Relaxed structures: Fe3Co3Pt2

A uniaxial stress strained Fe3Co3Pt2 along [100]. Positive strain is tensile. The atoms and the rest of the lattice relaxed, so that the only stress is the imposed one.

Fe3Co3Pt2 (Pmmm), +0.75% uniaxial strain along [100], spin-polarized, relaxed in PBEsol (Quantum ESPRESSO) (doubtful):
{"group": "Pmmm", "cell": {"a": 3.634, "b": 3.638, "c": 7.322}, "sites": [["Co", "1b", 0.5, 0, 0], ["Co", "1d", 0.5, 0, 0.5], ["Co", "1e", 0, 0.5, 0], ["Fe", "1g", 0, 0.5, 0.5], ["Fe", "2t", 0.5, 0.5, 0.2412], ["Pt", "2q", 0, 0, 0.2477]]}

Fe3Co3Pt2 (Pmmm), +1.5% uniaxial strain along [100], spin-polarized, relaxed in PBEsol (Quantum ESPRESSO) (doubtful):
{"group": "Pmmm", "cell": {"a": 3.622, "b": 3.665, "c": 7.303}, "sites": [["Co", "1b", 0.5, 0, 0], ["Co", "1d", 0.5, 0, 0.5], ["Co", "1e", 0, 0.5, 0], ["Fe", "1g", 0, 0.5, 0.5], ["Fe", "2t", 0.5, 0.5, 0.2414], ["Pt", "2q", 0, 0, 0.2477]]}

Fe3Co3Pt2 (Pmmm), +2.25% uniaxial strain along [100], spin-polarized, relaxed in PBEsol (Quantum ESPRESSO) (doubtful):
{"group": "Pmmm", "cell": {"a": 3.611, "b": 3.692, "c": 7.285}, "sites": [["Co", "1b", 0.5, 0, 0], ["Co", "1d", 0.5, 0, 0.5], ["Co", "1e", 0, 0.5, 0], ["Fe", "1g", 0, 0.5, 0.5], ["Fe", "2t", 0.5, 0.5, 0.2414], ["Pt", "2q", 0, 0, 0.2478]]}

Fe3Co3Pt2 (Pmmm), +2.25% uniaxial strain along [100], other dimensions held, spin-polarized, relaxed in PBEsol (Quantum ESPRESSO) (doubtful):
{"group": "Pmmm", "cell": {"a": 3.645, "b": 3.692, "c": 7.342}, "sites": [["Co", "1b", 0.5, 0, 0], ["Co", "1d", 0.5, 0, 0.5], ["Co", "1e", 0, 0.5, 0], ["Fe", "1g", 0, 0.5, 0.5], ["Fe", "2t", 0.5, 0.5, 0.2404], ["Pt", "2q", 0, 0, 0.2476]]}
